Tetragonal MnCo3Ga4 from first principles

MnCo3Ga4 was derived from MnFe3Al4 (P4/mmm) by replacing Al by Ga, then replacing Fe by Co.

How was it computed?
We optimised the atoms and lattice with plane-wave PBEsol in our DFT code, keeping the symmetry. We then ran rMS-RPBEl (VASP) on the result. For comparison we relaxed it with the machine-learned potential PET-OMat-S.

Computing times, on virtual CPUs of a shared AMD EPYC server
Method | k-points | One run
PBEsol (our DFT code) | 12×12×3 | 73 s on 1 CPU
r2SCAN (GPAW) | 12×12×3 | not given
rMS-RPBEl (VASP) | 12×12×3 | not given
PET-OMat-S | n/a | under 1 s on 1 CPU
PBEsol+DMFT (w2dynamics) | 14×14×4 | not given
One run is the wall time to compute the 8-atom cell from scratch, at fixed geometry with those k-points, plus any analysis of its bands, orbitals and charges, which differs between methods. DMFT's k-points and times are for primitive cells, which can have fewer atoms, and one run covers its bands and all the iterations of its loop.

The formation energy's elemental references include antiferromagnetic fcc Mn. rMS-RPBEl is a regularised meta-GGA “made simple”, meant for molecules on metals. The density of states is a broadened average over interpolated bands, and can be 20% or more from the value at the Fermi level itself. The spins were started parallel, and another order may lie lower.

Where are the atoms?
The crystal is tetragonal (P4/mmm). Its primitive cell in POSCAR format:
MnCo3Ga4
1.0
2.7878 0 0
0 2.7878 0
0 0 12.1211
Ga Mn Co
4 1 3
Direct
0.5 0.5 0.1367
0.5 0.5 0.8633
0.5 0.5 0.379
0.5 0.5 0.621
0 0 0
0 0 0.5
0 0 0.2592
0 0 0.7408

What does the calculation predict?
Property | PBEsol | PET-OMat-S | rMS-RPBEl
Formation energy (eV/atom) | −0.282 | −0.231 | n/a
Spin moment per atom (μB) | 0.30 | n/a | 0.32
Volume per atom (Å³) | 11.78 | 12.35 | n/a
Bulk modulus (GPa) | 178 | 148 | n/a
Density of states at E_F (states/eV per atom) | 0.43 | n/a | 0.35
Shear modulus (GPa) | 79 | 65 | n/a
Debye temperature from elasticity (K) | 435 | 396 | n/a
Highest phonon at Γ (cm⁻¹) | 264 | 248 | n/a

It has no band gap in PBEsol, and the states at the Fermi level are mainly Co d and Mn d. r2SCAN in our DFT code has no result, as it relaxes the parent to another structure. Dynamical mean-field theory (PBEsol+DMFT in w2dynamics; U = 7.3 eV and J = 0.88 eV on Co d; U = 6 eV and J = 0.76 eV on Mn d) describes the paramagnet at 600 K. Such results depend on U and J. The paramagnet is a bad metal, in which d electrons of Mn scatter too strongly to form quasiparticles, so it has no mass enhancement. It has unscreened d moments of up to 2.4 μB.

What is known of its stability?
At 0 K, PBEsol finds no imaginary vibration at the zone centre.